Orthorhombic BaSrZr2O6 from first principles

BaSrZr2O6 was modelled from BaSrHf2O6 (Cmcm; itself made from SrHfO3 by substitution) by replacing Hf by Zr.

Method
The geometry is from r2SCAN (VASP, 520 eV cutoff) under symmetry constraints. Single-point runs followed with the hybrid HSE06 (VASP). Values from PBE (VASP) follow a separate relaxation.

Computing times, on virtual CPUs of a shared server
Method | k-points | One run
r2SCAN (VASP) | 4×4×3 | not given
r2SCAN (GPAW) | 4×4×3 | 8.1 min on 8 CPUs
PBE (VASP) | 4×4×3 | not given
rSCAN (Quantum ESPRESSO) | 4×4×3 | not given
HSE06 (VASP) | 2×2×2 | not given
One run is the wall time to compute the 20-atom cell from scratch, at fixed geometry with those k-points, plus any analysis of its bands, orbitals and charges, which differs between methods.

Structure
The crystal is orthorhombic (Cmcm). Its primitive cell in POSCAR format:
BaSrZr2O6
1.0
4.1514 -4.1832 0
4.1514 4.1832 0
0 0 8.3091
O Sr Ba Zr
12 2 2 4
Direct
0.9676 0.453 0.75
0.0324 0.547 0.25
0.453 0.9676 0.25
0.547 0.0324 0.75
0.2276 0.7724 0.539
0.7724 0.2276 0.039
0.7724 0.2276 0.461
0.2276 0.7724 0.961
0.2671 0.2671 0
0.7329 0.7329 0.5
0.7329 0.7329 0
0.2671 0.2671 0.5
0.9927 0.0073 0.75
0.0073 0.9927 0.25
0.4946 0.5054 0.75
0.5054 0.4946 0.25
0.5 0 0
0.5 0 0.5
0 0.5 0
0 0.5 0.5

Properties
Band gap (eV): r2SCAN gives 3.94, HSE06 gives 4.95, PBE gives 3.40
Formation energy (eV/atom): r2SCAN gives −3.636, PBE gives −3.310
Volume per atom (Å³): r2SCAN gives 14.43, PBE gives 14.66
Harmonic-mean electron mass (m_e): r2SCAN gives 0.599, PBE gives 0.605

In r2SCAN the gap is nearly direct; the valence edge is mainly O p; the conduction edge is mainly Zr d.

Experiment
A sample of this composition has been made, with a cell that fits Imma (Rout, 2006).

Stability
At 0 K, the machine-learned potential MACE-MPA-0+D3(BJ) finds no imaginary vibration in a supercell of 80 atoms.